Relaxed structures: Cs2TlCl5

In Cs2TlCl5, every Cs atom was replaced by Li, Na or Rb. Each began in the structure of Cs2TlCl5, and the atoms and the lattice relaxed within its symmetry.

Cs2TlCl5 (I4mm), relaxed in PBEsol (GPAW):
{"group": "I4mm", "cell": {"a": 7.679, "c": 9.618}, "sites": [["Cl", "2a", 0, 0, 0.0468], ["Cl", "8c", 0.2295, 0.2295, 0.7384], ["Cs", "4b", 0, 0.5, 0.4979], ["Tl", "2a", 0, 0, 0.791]]}

Cs2TlCl5 (I4mm), relaxed in AM05 (VASP):
{"group": "I4mm", "cell": {"a": 7.926, "c": 9.884}, "sites": [["Cl", "2a", 0, 0, 0.0403], ["Cl", "8c", 0.223, 0.223, 0.7381], ["Cs", "4b", 0, 0.5, 0.002], ["Tl", "2a", 0, 0, 0.7907]]}

Cs2TlCl5 (I4mm), relaxed in TM (VASP):
{"group": "I4mm", "cell": {"a": 7.582, "c": 9.788}, "sites": [["Cl", "2a", 0, 0, 0.0415], ["Cl", "8c", 0.2341, 0.2341, 0.7406], ["Cs", "4b", 0, 0.5, 0.4971], ["Tl", "2a", 0, 0, 0.789]]}

Li2TlCl5 (I4mm), unstable to distortion according to a learned potential, relaxed in PBEsol (GPAW) (doubtful: two programs disagree under PBEsol):
{"group": "I4mm", "cell": {"a": 6.924, "c": 12.0}, "sites": [["Cl", "2a", 0, 0, 0.9559], ["Cl", "8c", 0.248, 0.248, 0.6875], ["Li", "4b", 0, 0.5, 0.1628], ["Tl", "2a", 0, 0, 0.7556]]}

Li2TlCl5 (I4mm), unstable to distortion according to a learned potential, relaxed in r2SCAN (VASP) (doubtful: two programs disagree under PBEsol):
{"group": "I4mm", "cell": {"a": 6.953, "c": 12.227}, "sites": [["Cl", "2a", 0, 0, 0.9519], ["Cl", "8c", 0.2481, 0.2481, 0.6875], ["Li", "4b", 0, 0.5, 0.1651], ["Tl", "2a", 0, 0, 0.7549]]}

Na2TlCl5 (I4mm), unstable to distortion according to a learned potential, relaxed in PBEsol (GPAW) (doubtful: two programs disagree under PBEsol):
{"group": "I4mm", "cell": {"a": 7.372, "c": 11.129}, "sites": [["Cl", "2a", 0, 0, 0.9797], ["Cl", "8c", 0.2362, 0.2362, 0.6978], ["Na", "4b", 0, 0.5, 0.1276], ["Tl", "2a", 0, 0, 0.7612]]}

Na2TlCl5 (I4mm), unstable to distortion according to a learned potential, relaxed in r2SCAN (VASP) (doubtful: two programs disagree under PBEsol):
{"group": "I4mm", "cell": {"a": 7.447, "c": 11.469}, "sites": [["Cl", "2a", 0, 0, 0.9705], ["Cl", "8c", 0.2355, 0.2355, 0.696], ["Na", "4b", 0, 0.5, 0.1373], ["Tl", "2a", 0, 0, 0.7581]]}

Na2TlCl5 (I4mm), unstable to distortion according to a learned potential, relaxed in LDA (SIESTA):
{"group": "I4mm", "cell": {"a": 7.065, "c": 10.463}, "sites": [["Cl", "2a", 0, 0, 0.002], ["Cl", "8c", 0.2472, 0.2472, 0.7034], ["Na", "4b", 0, 0.5, 0.1021], ["Tl", "2a", 0, 0, 0.7675]]}

Rb2TlCl5 (I4mm), unstable to distortion according to a learned potential, relaxed in PBEsol (GPAW):
{"group": "I4mm", "cell": {"a": 7.605, "c": 9.152}, "sites": [["Cl", "2a", 0, 0, 0.0567], ["Cl", "8c", 0.2316, 0.2316, 0.7354], ["Rb", "4b", 0, 0.5, 0.4998], ["Tl", "2a", 0, 0, 0.7893]]}

Rb2TlCl5 (I4mm), unstable to distortion according to a learned potential, relaxed in r2SCAN (VASP):
{"group": "I4mm", "cell": {"a": 7.672, "c": 9.315}, "sites": [["Cl", "2a", 0, 0, 0.0515], ["Cl", "8c", 0.231, 0.231, 0.7369], ["Rb", "4b", 0, 0.5, 0.0001], ["Tl", "2a", 0, 0, 0.7881]]}

Rb2TlCl5 (I4mm), unstable to distortion according to a learned potential, relaxed in AM05 (VASP):
{"group": "I4mm", "cell": {"a": 7.792, "c": 9.517}, "sites": [["Cl", "2a", 0, 0, 0.0456], ["Cl", "8c", 0.2267, 0.2267, 0.7336], ["Rb", "4b", 0, 0.5, 0.0099], ["Tl", "2a", 0, 0, 0.7875]]}

Rb2TlCl5 (I4mm), unstable to distortion according to a learned potential, relaxed in TM (VASP):
{"group": "I4mm", "cell": {"a": 7.525, "c": 9.263}, "sites": [["Cl", "2a", 0, 0, 0.0509], ["Cl", "8c", 0.2358, 0.2358, 0.7385], ["Rb", "4b", 0, 0.5, 0.4981], ["Tl", "2a", 0, 0, 0.7862]]}

Rb2TlCl5 (I4mm), unstable to distortion according to a learned potential, relaxed in LDA (SIESTA):
{"group": "I4mm", "cell": {"a": 7.477, "c": 8.599}, "sites": [["Cl", "2a", 0, 0, 0.076], ["Cl", "8c", 0.2366, 0.2366, 0.7343], ["Rb", "4b", 0, 0.5, 0.492], ["Tl", "2a", 0, 0, 0.7898]]}

Rb2TlCl5 (I4mm), held on the lattice of Cs2TlCl5, relaxed in HSE06 (VASP):
{"group": "I4mm", "cell": {"a": 7.913, "c": 9.877}, "sites": [["Cl", "2a", 0, 0, 0.0325], ["Cl", "8c", 0.2226, 0.2226, 0.7303], ["Rb", "4b", 0, 0.5, 0.0246], ["Tl", "2a", 0, 0, 0.7843]]}

Rb2TlCl5 (I4mm), held on the lattice of Cs2TlCl5, relaxed in PBEsol (GPAW):
{"group": "I4mm", "cell": {"a": 7.679, "c": 9.617}, "sites": [["Cl", "2a", 0, 0, 0.0421], ["Cl", "8c", 0.2296, 0.2296, 0.7333], ["Rb", "4b", 0, 0.5, 0.0127], ["Tl", "2a", 0, 0, 0.7865]]}

Rb2TlCl5 (I4mm), held on the lattice of Cs2TlCl5, relaxed in r2SCAN (VASP):
{"group": "I4mm", "cell": {"a": 7.772, "c": 9.822}, "sites": [["Cl", "2a", 0, 0, 0.0371], ["Cl", "8c", 0.2283, 0.2283, 0.7347], ["Rb", "4b", 0, 0.5, 0.0127], ["Tl", "2a", 0, 0, 0.7859]]}

Rb2TlCl5 (I4mm), held on the lattice of Cs2TlCl5, relaxed in TM (VASP):
{"group": "I4mm", "cell": {"a": 7.583, "c": 9.786}, "sites": [["Cl", "2a", 0, 0, 0.0384], ["Cl", "8c", 0.2343, 0.2343, 0.7379], ["Rb", "4b", 0, 0.5, 0.0057], ["Tl", "2a", 0, 0, 0.786]]}

Rb2TlCl5 (I4mm), held on the lattice of Cs2TlCl5, relaxed in LDA (SIESTA):
{"group": "I4mm", "cell": {"a": 7.376, "c": 9.418}, "sites": [["Cl", "2a", 0, 0, 0.0497], ["Cl", "8c", 0.2402, 0.2402, 0.7366], ["Rb", "4b", 0, 0.5, 0.0019], ["Tl", "2a", 0, 0, 0.7873]]}
